Tetragonal SmMoO4 from first principles

SmMoO4 was built from SmCrO4 (I41/amd) by replacing Cr by Mo.

Method
Our DFT code relaxed the cell in PBEsol, with our DFT code's soft PAW datasets, plane waves to 420 eV, Gaussian smearing of 0.1 eV. That geometry also served for PBEsol+SOC (VASP).

Computing times, on virtual CPUs of a shared Intel Xeon server
Method | k-points | One run
PBEsol (our DFT code) | 6×6×6 | 43 s on 6 CPUs
PBEsol+SOC (VASP) | 6×6×6 | not given
r2SCAN (VASP) | 6×6×6 | not given
r2SCAN (our DFT code) | 6×6×6 | 95 s on 4 CPUs
HSE12s (our DFT code) | 6×6×6 | 5.9 min on 16 CPUs
HSE06 (our DFT code) | 6×6×6 | 8.3 min on 16 CPUs
One run is the wall time to compute the 12-atom cell from scratch, at fixed geometry with those k-points, plus any analysis of its bands, orbitals and charges, which differs between methods.

A machine-learned potential finds that this structure, once disturbed, distorts and gains at least 5 meV per atom. PBEsol often misses the gap of magnetic compounds like this one. PBEsol: Without U the 4f levels lie too near the Fermi level. PBEsol+SOC: Without U the 4f levels lie too near the Fermi level; the spins' axis needn't be the easy one; such a functional's orbital moments tend to be too small, by 30 to 50% in metallic Fe and Co and several times over in CoO; the orbital moments and any gap depend on which of an open shell's states the run finds, which needn't be the lowest. The spins were started parallel, and another order may lie lower.

Structure
The crystal is tetragonal (I41/amd). Its primitive cell in POSCAR format:
SmMoO4
1.0
-3.745 3.745 3.311
3.745 -3.745 3.311
3.745 3.745 -3.311
O Mo Sm
8 2 2
Direct
0.1445 0.3303 0.8142
0.6055 0.9197 0.6858
0.0803 0.766 0.6858
0.6697 0.484 0.8142
0.516 0.3303 0.1858
0.234 0.9197 0.3142
0.0803 0.3945 0.3142
0.6697 0.8555 0.1858
0.5 0.5 0
0.25 0.75 0.5
0.75 0.25 0.5
0 0 0

Stability
At 0 K, the machine-learned potential MACE-MPA-0 finds no imaginary vibration at the zone centre.

Properties
Property | Method and value
Formation energy (eV/atom) | PBEsol gives −2.574
Spin moment per atom (μB) | PBEsol gives 0.99, PBEsol+SOC gives 0.98
Volume per atom (Å³) | PBEsol gives 15.48

It has no band gap in PBEsol, and the states at the Fermi level are mainly Sm f. PBEsol+DMFT in the program w2dynamics has no result, as its Monte Carlo chains stayed in different states.